Relaxed structures: KNa2Cl3

In KNa2Cl3, every Na atom was replaced by Ag or In. Each began in the structure of KNa2Cl3, and the atoms and the lattice relaxed within its symmetry.

KAg2Cl3 (Immm), held on the lattice of KNa2Cl3, relaxed in PBEsol:
{"group": "Immm", "cell": {"a": 4.084, "b": 5.917, "c": 12.372}, "sites": [["Ag", "4i", 0, 0, 0.166], ["Cl", "2b", 0, 0.5, 0.5], ["Cl", "4j", 0, 0.5, 0.1952], ["K", "2c", 0, 0, 0.5]]}
